Relaxed structures: SiGe

Biaxial strain was applied to SiGe in the (10-10) plane. Positive strain is tensile. The atoms and the rest of the lattice relaxed, so that the only stress is the imposed one.

SiGe (P63mc), relaxed in revTPSS (VASP):
{"group": "P6_3mc", "cell": {"a": 3.926, "c": 12.887}, "sites": [["Ge", "2a", 0, 0, 0.1871], ["Ge", "2b", "1/3", "2/3", 0.438], ["Si", "2a", 0, 0, 0.0006], ["Si", "2b", "1/3", "2/3", 0.2498]]}

SiGe (P63mc), relaxed in PBE0-1/3 (our DFT code):
{"group": "P6_3mc", "cell": {"a": 3.904, "c": 12.823}, "sites": [["Ge", "2a", 0, 0, 0.1871], ["Ge", "2b", "1/3", "2/3", 0.4379], ["Si", "2a", 0, 0, 0.0006], ["Si", "2b", "1/3", "2/3", 0.2499]]}

SiGe (P63mc), -0.5% biaxial strain in the (10-10) plane, relaxed in HSE06 (our DFT code):
{"group": "Cmc2_1", "cell": {"a": 3.897, "b": 6.799, "c": 12.799}, "sites": [["Ge", "4a", 0, 0, 0.8128], ["Ge", "4a", 0, 0.3325, 0.5619], ["Si", "4a", 0, 0.0001, 0.9995], ["Si", "4a", 0, 0.3326, 0.7503]]}

SiGe (P63mc), -0.5% biaxial strain in the (10-10) plane, relaxed in PBEsol (our DFT code):
{"group": "Cmc2_1", "cell": {"a": 3.889, "b": 6.786, "c": 12.767}, "sites": [["Ge", "4a", 0, 0, 0.8128], ["Ge", "4a", 0, 0.3325, 0.5619], ["Si", "4a", 0, 0.0001, 0.9995], ["Si", "4a", 0, 0.3326, 0.7503]]}

SiGe (P63mc), -0.5% biaxial strain in the (10-10) plane, relaxed in r2SCAN (our DFT code):
{"group": "Cmc2_1", "cell": {"a": 3.893, "b": 6.791, "c": 12.787}, "sites": [["Ge", "4a", 0, 0, 0.8128], ["Ge", "4a", 0, 0.3325, 0.5619], ["Si", "4a", 0, 0.0001, 0.9995], ["Si", "4a", 0, 0.3327, 0.7503]]}

SiGe (P63mc), -0.5% biaxial strain in the (10-10) plane, relaxed in revTPSS (VASP):
{"group": "Cmc2_1", "cell": {"a": 3.906, "b": 6.817, "c": 12.822}, "sites": [["Ge", "4a", 0, 0, 0.8128], ["Ge", "4a", 0, 0.3325, 0.5619], ["Si", "4a", 0, 0.0001, 0.9995], ["Si", "4a", 0, 0.3326, 0.7503]]}

SiGe (P63mc), -0.5% biaxial strain in the (10-10) plane, relaxed in LDA (CP2K):
{"group": "Cmc2_1", "cell": {"a": 3.848, "b": 6.713, "c": 12.639}, "sites": [["Ge", "4a", 0, 0, 0.8128], ["Ge", "4a", 0, 0.3325, 0.5619], ["Si", "4a", 0, 0.0001, 0.9995], ["Si", "4a", 0, 0.3327, 0.7503]]}

SiGe (P63mc), +0.5% biaxial strain in the (10-10) plane, relaxed in HSE06 (our DFT code):
{"group": "Cmc2_1", "cell": {"a": 3.936, "b": 6.77, "c": 12.928}, "sites": [["Ge", "4a", 0, 0, 0.187], ["Ge", "4a", 0, 0.3341, 0.9379], ["Si", "4a", 0, 0.0001, 0.0007], ["Si", "4a", 0, 0.334, 0.7499]]}

SiGe (P63mc), +0.5% biaxial strain in the (10-10) plane, relaxed in PBEsol (our DFT code):
{"group": "Cmc2_1", "cell": {"a": 3.928, "b": 6.754, "c": 12.895}, "sites": [["Ge", "4a", 0, 0, 0.187], ["Ge", "4a", 0, 0.3342, 0.9379], ["Si", "4a", 0, 0.0001, 0.0007], ["Si", "4a", 0, 0.334, 0.7499]]}

SiGe (P63mc), +0.5% biaxial strain in the (10-10) plane, relaxed in r2SCAN (our DFT code):
{"group": "Cmc2_1", "cell": {"a": 3.932, "b": 6.762, "c": 12.915}, "sites": [["Ge", "4a", 0, 0, 0.187], ["Ge", "4a", 0, 0.3341, 0.9379], ["Si", "4a", 0, 0.0001, 0.0007], ["Si", "4a", 0, 0.334, 0.7499]]}

SiGe (P63mc), +0.5% biaxial strain in the (10-10) plane, relaxed in revTPSS (VASP):
{"group": "Cmc2_1", "cell": {"a": 3.946, "b": 6.784, "c": 12.951}, "sites": [["Ge", "4a", 0, 0, 0.187], ["Ge", "4a", 0, 0.3342, 0.9379], ["Si", "4a", 0, 0.0001, 0.0007], ["Si", "4a", 0, 0.334, 0.7499]]}

SiGe (P63mc), +0.5% biaxial strain in the (10-10) plane, relaxed in LDA (CP2K):
{"group": "Cmc2_1", "cell": {"a": 3.886, "b": 6.683, "c": 12.766}, "sites": [["Ge", "4a", 0, 0, 0.1869], ["Ge", "4a", 0, 0.3341, 0.9379], ["Si", "4a", 0, 0.0001, 0.0007], ["Si", "4a", 0, 0.334, 0.7499]]}

SiGe (P63mc), +1% biaxial strain in the (10-10) plane, relaxed in HSE06 (our DFT code):
{"group": "Cmc2_1", "cell": {"a": 3.956, "b": 6.756, "c": 12.992}, "sites": [["Ge", "4a", 0, 0, 0.1869], ["Ge", "4a", 0, 0.3348, 0.9378], ["Si", "4a", 0, 0.0001, 0.0008], ["Si", "4a", 0, 0.3346, 0.75]]}

SiGe (P63mc), +1% biaxial strain in the (10-10) plane, relaxed in PBEsol (our DFT code):
{"group": "Cmc2_1", "cell": {"a": 3.948, "b": 6.739, "c": 12.959}, "sites": [["Ge", "4a", 0, 0.0001, 0.1869], ["Ge", "4a", 0, 0.335, 0.9378], ["Si", "4a", 0, 0.0002, 0.0008], ["Si", "4a", 0, 0.3347, 0.75]]}

SiGe (P63mc), +1% biaxial strain in the (10-10) plane, relaxed in r2SCAN (our DFT code):
{"group": "Cmc2_1", "cell": {"a": 3.951, "b": 6.749, "c": 12.979}, "sites": [["Ge", "4a", 0, 0, 0.1869], ["Ge", "4a", 0, 0.3348, 0.9378], ["Si", "4a", 0, 0.0002, 0.0008], ["Si", "4a", 0, 0.3346, 0.75]]}

SiGe (P63mc), +1% biaxial strain in the (10-10) plane, relaxed in LDA (VASP):
{"group": "Cmc2_1", "cell": {"a": 3.938, "b": 6.721, "c": 12.929}, "sites": [["Ge", "4a", 0, 0.0001, 0.1869], ["Ge", "4a", 0, 0.335, 0.9378], ["Si", "4a", 0, 0.0002, 0.0008], ["Si", "4a", 0, 0.3347, 0.75]]}

SiGe (P63mc), +1% biaxial strain in the (10-10) plane, relaxed in revTPSS (VASP):
{"group": "Cmc2_1", "cell": {"a": 3.965, "b": 6.769, "c": 13.015}, "sites": [["Ge", "4a", 0, 0.0001, 0.1869], ["Ge", "4a", 0, 0.335, 0.9378], ["Si", "4a", 0, 0.0002, 0.0008], ["Si", "4a", 0, 0.3347, 0.75]]}

SiGe (P63mc), +1% biaxial strain in the (10-10) plane, relaxed in PBE0-1/3 (our DFT code):
{"group": "Cmc2_1", "cell": {"a": 3.943, "b": 6.732, "c": 12.951}, "sites": [["Ge", "4a", 0, 0, 0.1869], ["Ge", "4a", 0, 0.3349, 0.9377], ["Si", "4a", 0, 0.0001, 0.0008], ["Si", "4a", 0, 0.3347, 0.7501]]}

SiGe (P63mc), +1% biaxial strain in the (10-10) plane, other dimensions held, relaxed in HSE06 (our DFT code):
{"group": "Cmc2_1", "cell": {"a": 3.956, "b": 6.784, "c": 12.992}, "sites": [["Ge", "4a", 0, 0, 0.187], ["Ge", "4a", 0, 0.3344, 0.9378], ["Si", "4a", 0, 0.0001, 0.0007], ["Si", "4a", 0, 0.3342, 0.75]]}

SiGe (P63mc), +1% biaxial strain in the (10-10) plane, other dimensions held, relaxed in PBEsol (our DFT code):
{"group": "Cmc2_1", "cell": {"a": 3.948, "b": 6.77, "c": 12.959}, "sites": [["Ge", "4a", 0, 0, 0.1869], ["Ge", "4a", 0, 0.3344, 0.9379], ["Si", "4a", 0, 0.0001, 0.0008], ["Si", "4a", 0, 0.3343, 0.7499]]}

SiGe (P63mc), +1% biaxial strain in the (10-10) plane, other dimensions held, relaxed in r2SCAN (our DFT code):
{"group": "Cmc2_1", "cell": {"a": 3.951, "b": 6.776, "c": 12.979}, "sites": [["Ge", "4a", 0, 0, 0.1869], ["Ge", "4a", 0, 0.3344, 0.9379], ["Si", "4a", 0, 0.0001, 0.0008], ["Si", "4a", 0, 0.3342, 0.7499]]}

SiGe (P63mc), +1% biaxial strain in the (10-10) plane, other dimensions held, relaxed in revTPSS (VASP):
{"group": "Cmc2_1", "cell": {"a": 3.965, "b": 6.8, "c": 13.015}, "sites": [["Ge", "4a", 0, 0, 0.187], ["Ge", "4a", 0, 0.3344, 0.9379], ["Si", "4a", 0, 0.0001, 0.0007], ["Si", "4a", 0, 0.3343, 0.7499]]}

SiGe (P63mc), +1% biaxial strain in the (10-10) plane, other dimensions held, relaxed in LDA (CP2K):
{"group": "Cmc2_1", "cell": {"a": 3.906, "b": 6.698, "c": 12.83}, "sites": [["Ge", "4a", 0, 0, 0.1869], ["Ge", "4a", 0, 0.3344, 0.9379], ["Si", "4a", 0, 0.0001, 0.0008], ["Si", "4a", 0, 0.3342, 0.7499]]}
